Relaxed structures: NiTiO3

The Ti and Ni atoms of NiTiO3 were arranged in different patterns on the sites that they share. All patterns used one cell of 20 atoms with 8 of these sites, and the atoms and the lattice relaxed.

NiTiO3 (R-3), R-3 order with 25% unlike pairs, spin-polarized, relaxed in r2SCAN (VASP):
{"group": "R-3", "cell": {"a": 5.03, "c": 13.726}, "sites": [["Ni", "6c", 0, 0, 0.1504], ["O", "18f", 0.0136, 0.3139, 0.2527], ["Ti", "6c", 0, 0, 0.3561]]}

NiTiO3 (R-3), R-3 order with 25% unlike pairs, spin-polarized, relaxed in PBEsol (VASP):
{"group": "R-3", "cell": {"a": 5.006, "c": 13.557}, "sites": [["Ni", "6c", 0, 0, 0.1517], ["O", "18f", 0.0105, 0.3132, 0.2519], ["Ti", "6c", 0, 0, 0.3559]]}

NiTiO3 (R32), R32 order with 88% unlike pairs, spin-polarized, not the ground state, relaxed in PBEsol (VASP):
{"group": "R32", "cell": {"a": 4.947, "c": 27.719}, "sites": [["Ni", "6c", 0, 0, 0.0486], ["Ni", "6c", 0, 0, 0.1996], ["O", "9d", 0, 0.3258, 0], ["O", "9e", 0, 0.2978, 0.5], ["O", "18f", 0.0127, 0.6945, 0.2514], ["Ti", "6c", 0, 0, 0.2973], ["Ti", "6c", 0, 0, 0.4502]]}

NiTiO3 (R32), R32 order with 75% unlike pairs, spin-polarized, relaxed in r2SCAN (VASP):
{"group": "R32", "cell": {"a": 5.009, "c": 13.835}, "sites": [["Ni", "6c", 0, 0, 0.3988], ["O", "9d", 0, 0.7064, 0], ["O", "9e", 0, 0.3239, 0.5], ["Ti", "6c", 0, 0, 0.0997]]}

NiTiO3 (R32), R32 order with 75% unlike pairs, spin-polarized, relaxed in PBEsol (VASP):
{"group": "R32", "cell": {"a": 4.946, "c": 13.9}, "sites": [["Ni", "6c", 0, 0, 0.0998], ["O", "9d", 0, 0.322, 0], ["O", "9e", 0, 0.7018, 0.5], ["Ti", "6c", 0, 0, 0.4011]]}

NiTiO3 (R-3), R-3 order with 62% unlike pairs, spin-polarized, not the ground state, relaxed in r2SCAN (VASP):
{"group": "R-3", "cell": {"a": 5.045, "c": 27.758}, "sites": [["Ni", "6c", 0, 0, 0.1771], ["Ni", "6c", 0, 0, 0.4248], ["O", "18f", 0.0039, 0.6982, 0.8777], ["O", "18f", 0.0088, 0.6912, 0.3726], ["Ti", "6c", 0, 0, 0.0846], ["Ti", "6c", 0, 0, 0.3223]]}

NiTiO3 (R-3), R-3 order with 62% unlike pairs, spin-polarized, not the ground state, relaxed in PBEsol (VASP):
{"group": "R-3", "cell": {"a": 5.004, "c": 27.517}, "sites": [["Ni", "6c", 0, 0, 0.1759], ["Ni", "6c", 0, 0, 0.4249], ["O", "18f", 0.006, 0.6953, 0.8771], ["O", "18f", 0.0066, 0.6894, 0.373], ["Ti", "6c", 0, 0, 0.0844], ["Ti", "6c", 0, 0, 0.3228]]}
